Relaxed structures: Ga2AlB2P5

In Ga2AlB2P5, one P atom in 15 (next to 4 Ga) was replaced by Si, As or Sn. All runs used one cell of 30 atoms, in which the atoms and the lattice relaxed.

Ga2AlB2P5 (Cm), relaxed in PBE (VASP):
{"group": "Cm", "cell": {"a": 6.276, "b": 3.625, "c": 15.161, "beta": 97.91}, "sites": [["Al", "2a", 0.2063, 0, 0.6189], ["B", "2a", 0.106, 0.5, 0.8181], ["B", "2a", 0.4964, 0.5, 0.9894], ["Ga", "2a", 0.3, 0.5, 0.3999], ["Ga", "2a", 0.394, 0, 0.182], ["P", "2a", 0.04, 0, 0.1204], ["P", "2a", 0.1496, 0.5, 0.9485], ["P", "2a", 0.2592, 0, 0.7778], ["P", "2a", 0.3522, 0.5, 0.5567], ["P", "2a", 0.4462, 0, 0.3383]]}

Si substituting for P (next to 4 Ga) in Ga2AlB2P5 (Cm), 1 in 15, relaxed in PBE (VASP):
30
Lattice="-0.0016 -6.2553 0.0002 -5.4149 3.1263 -0.0004 1.8041 -1.0416 -15.147" pbc="T T T"
P -0.002 -4.169 -13.361
P -1.805 -1.043 -13.361
P -3.612 2.085 -13.361
Ga -3.611 -2.086 -12.404
Ga 0 -2.085 -12.421
Ga -1.805 1.042 -12.404
Si -0.001 -2.085 -10.074
P -3.611 -2.086 -10.035
P -1.805 1.042 -10.035
Ga -1.798 -3.125 -9.04
Ga -3.618 0.003 -9.04
Ga 0.001 -0.009 -9.04
P -0.002 -6.241 -6.692
P -1.819 -3.134 -6.692
P -3.601 -0.007 -6.692
Al -0.002 -4.16 -5.743
Al -1.798 -1.047 -5.745
Al -3.619 2.08 -5.744
P -0.002 -4.166 -3.357
P -1.803 -1.044 -3.359
P -3.614 2.083 -3.357
B -3.61 -2.085 -2.755
B -0.003 -2.084 -2.75
B -1.806 1.04 -2.755
P -3.611 -2.086 -0.794
P 0 -2.085 -0.791
P -1.804 1.042 -0.794
B 0.008 -6.249 -0.178
B -1.806 -3.139 -0.178
B -3.619 0.004 -0.178

As substituting for P (next to 4 Ga) in Ga2AlB2P5 (Cm), 1 in 15, relaxed in PBE (VASP):
30
Lattice="-0.0009 -6.2976 0.0005 -5.4525 3.148 -0.0009 1.8156 -1.0482 -15.0656" pbc="T T T"
P -3.629 -4.192 -13.269
P -0.003 -4.208 -13.268
P -1.829 -1.043 -13.269
Ga -0.002 -2.098 -12.392
Ga -3.637 -2.099 -12.328
Ga -1.82 1.05 -12.328
P -3.636 -2.099 -9.971
As -0.001 -2.099 -9.971
P -1.818 1.05 -9.971
Ga -0.002 -6.239 -9.012
Ga -1.87 -3.178 -9.012
Ga -3.585 -0.03 -9.012
P -0.001 -6.292 -6.659
P -1.823 -3.151 -6.659
P -3.632 -0.003 -6.66
Al -0.001 -4.196 -5.731
Al -1.817 -1.051 -5.732
Al -3.637 2.098 -5.732
P -0.001 -4.196 -3.344
P -1.816 -1.051 -3.346
P -3.638 2.098 -3.345
B -3.635 -2.099 -2.743
B -0.002 -2.098 -2.74
B -1.818 1.048 -2.743
P -3.636 -2.1 -0.784
P 0 -2.099 -0.782
P -1.817 1.049 -0.784
B 0.006 -6.293 -0.168
B -1.818 -3.158 -0.169
B -3.643 0.004 -0.169

Sn substituting for P (next to 4 Ga) in Ga2AlB2P5 (Cm), 1 in 15, relaxed in PBE (VASP):
30
Lattice="-0.0019 -6.2953 0.0004 -5.4491 3.146 -0.0008 1.8149 -1.0478 -15.2909" pbc="T T T"
P -3.613 -4.182 -13.53
P -0.004 -4.224 -13.529
P -1.842 -1.035 -13.53
Ga -0.001 -2.098 -12.731
Ga -3.635 -2.098 -12.54
Ga -1.818 1.049 -12.54
Sn -0.002 -2.098 -10.214
P -3.633 -2.099 -10.125
P -1.816 1.047 -10.125
Ga 0 -6.176 -9.043
Ga -1.92 -3.21 -9.043
Ga -3.53 -0.061 -9.044
P -0.002 -6.273 -6.702
P -1.837 -3.159 -6.702
P -3.617 -0.011 -6.703
Al -0.002 -4.186 -5.767
Al -1.808 -1.055 -5.771
Al -3.642 2.092 -5.767
P -0.002 -4.187 -3.379
P -1.81 -1.054 -3.386
P -3.642 2.094 -3.38
B -3.63 -2.096 -2.783
B -0.007 -2.095 -2.772
B -1.818 1.043 -2.783
P -3.634 -2.1 -0.822
P -0.001 -2.098 -0.816
P -1.816 1.049 -0.822
B -1.819 -3.181 -0.206
B -5.423 -3.132 -0.206
B -3.662 0.016 -0.206
